Relaxed structures: FeCo5Ga4

Films of FeCo5Ga4 with (110) faces were cut to different thicknesses. Each has the bulk's composition, and bare surfaces. The in-plane lattice was held at the bulk's, and all atoms relaxed.

FeCo5Ga4 (P4/mmm), spin-polarized, relaxed in r2SCAN (doubtful):
{"group": "P4/mmm", "cell": {"a": 2.861, "c": 14.18}, "sites": [["Co", "1d", 0.5, 0.5, 0.5], ["Co", "2h", 0.5, 0.5, 0.0964], ["Co", "2h", 0.5, 0.5, 0.3007], ["Fe", "1a", 0, 0, 0], ["Ga", "2g", 0, 0, 0.1988], ["Ga", "2g", 0, 0, 0.3997]]}

The (110) surface of FeCo5Ga4 (P4/mmm), 4.0 Å film, spin-polarized, relaxed in PBEsol:
20
Lattice="14.1861 0 0 0 4.0071 0 0 0 15.0065" pbc="T T F"
Ga 2.735 2.004 6.225
Ga 11.451 2.004 6.225
Ga 5.675 2.004 6.3
Ga 8.511 2.004 6.3
Fe 0 2.004 6.515
Co 1.398 0 6.65
Co 4.188 0 6.73
Co 7.093 0 6.652
Co 9.998 0 6.73
Co 12.788 0 6.65
Co 4.188 2.004 8.276
Co 9.998 2.004 8.276
Co 1.398 2.004 8.356
Co 7.093 2.004 8.355
Co 12.788 2.004 8.356
Fe 0 0 8.491
Ga 5.675 0 8.706
Ga 8.511 0 8.706
Ga 2.735 0 8.781
Ga 11.451 0 8.781

The (110) surface of FeCo5Ga4 (P4/mmm), 4.0 Å film, spin-polarized, relaxed in r2SCAN (doubtful):
20
Lattice="14.1841 0 0 0 4.0454 0 0 0 15.0065" pbc="T T F"
Ga 2.705 2.023 6.124
Ga 11.479 2.023 6.124
Ga 5.456 2.023 6.272
Ga 8.728 2.023 6.272
Fe 0 2.023 6.402
Co 4.074 0 6.626
Co 10.11 0 6.626
Co 1.359 0 6.678
Co 12.825 0 6.678
Co 7.092 0 6.87
Co 7.092 2.023 8.137
Co 1.359 2.023 8.329
Co 12.825 2.023 8.329
Co 4.074 2.023 8.381
Co 10.11 2.023 8.381
Fe 0 0 8.605
Ga 5.456 0 8.735
Ga 8.728 0 8.735
Ga 2.705 0 8.882
Ga 11.479 0 8.882

The (110) surface of FeCo5Ga4 (P4/mmm), 6.0 Å film, spin-polarized, relaxed in PBEsol:
30
Lattice="14.1861 0 0 0 4.0071 0 0 0 17.013" pbc="T T F"
Ga 2.79 2.004 6.299
Ga 11.396 2.004 6.299
Ga 5.663 2.004 6.36
Ga 8.523 2.004 6.36
Co 1.389 0 6.61
Co 4.232 0 6.591
Co 7.093 0 6.611
Co 9.954 0 6.591
Co 12.797 0 6.61
Fe 0 2.004 6.553
Fe 0 0 8.507
Ga 2.829 0 8.507
Ga 5.657 0 8.507
Ga 8.529 0 8.507
Ga 11.357 0 8.507
Co 1.364 2.004 8.507
Co 4.2 2.004 8.507
Co 7.093 2.004 8.507
Co 9.986 2.004 8.507
Co 12.822 2.004 8.507
Co 1.389 0 10.403
Co 4.232 0 10.422
Co 7.093 0 10.402
Co 9.954 0 10.422
Co 12.797 0 10.403
Fe 0 2.004 10.46
Ga 2.79 2.004 10.714
Ga 5.663 2.004 10.654
Ga 8.523 2.004 10.654
Ga 11.396 2.004 10.714

The (110) surface of FeCo5Ga4 (P4/mmm), 6.0 Å film, spin-polarized, relaxed in r2SCAN (doubtful):
30
Lattice="14.1841 0 0 0 4.0454 0 0 0 17.013" pbc="T T F"
Ga 2.764 2.023 6.317
Ga 11.42 2.023 6.317
Ga 5.563 2.023 6.394
Ga 8.621 2.023 6.394
Co 1.38 0 6.507
Co 4.18 0 6.489
Co 10.004 0 6.489
Co 12.804 0 6.507
Fe 0 2.023 6.543
Co 7.092 0 6.629
Fe 0 0 8.507
Ga 2.779 0 8.507
Ga 5.501 0 8.507
Ga 8.684 0 8.507
Ga 11.405 0 8.507
Co 1.339 2.023 8.507
Co 4.126 2.023 8.507
Co 7.092 2.023 8.507
Co 10.058 2.023 8.507
Co 12.845 2.023 8.507
Co 7.092 0 10.384
Co 1.38 0 10.506
Co 4.18 0 10.524
Co 10.004 0 10.524
Co 12.804 0 10.506
Fe 0 2.023 10.47
Ga 5.563 2.023 10.619
Ga 8.621 2.023 10.619
Ga 2.764 2.023 10.696
Ga 11.42 2.023 10.696

The (110) surface of FeCo5Ga4 (P4/mmm), 8.0 Å film, spin-polarized, relaxed in PBEsol:
40
Lattice="14.1861 0 0 0 4.0071 0 0 0 19.0196" pbc="T T F"
Ga 2.793 2.004 6.288
Ga 5.665 2.004 6.323
Ga 8.521 2.004 6.323
Ga 11.393 2.004 6.288
Fe 0 2.004 6.536
Co 1.39 0 6.624
Co 4.232 0 6.61
Co 7.093 0 6.616
Co 9.954 0 6.61
Co 12.796 0 6.624
Fe 0 0 8.502
Ga 2.82 0 8.527
Ga 5.664 0 8.521
Ga 8.522 0 8.521
Ga 11.366 0 8.527
Co 1.358 2.004 8.502
Co 4.231 2.004 8.508
Co 7.093 2.004 8.516
Co 9.955 2.004 8.508
Co 12.828 2.004 8.502
Co 1.358 0 10.518
Co 4.231 0 10.512
Co 7.093 0 10.504
Co 9.955 0 10.512
Co 12.828 0 10.518
Fe 0 2.004 10.518
Ga 2.82 2.004 10.493
Ga 5.664 2.004 10.498
Ga 8.522 2.004 10.498
Ga 11.366 2.004 10.493
Co 1.39 2.004 12.395
Co 4.232 2.004 12.409
Co 7.093 2.004 12.403
Co 9.954 2.004 12.409
Co 12.796 2.004 12.395
Fe 0 0 12.484
Ga 2.793 0 12.731
Ga 5.665 0 12.697
Ga 8.521 0 12.697
Ga 11.393 0 12.731
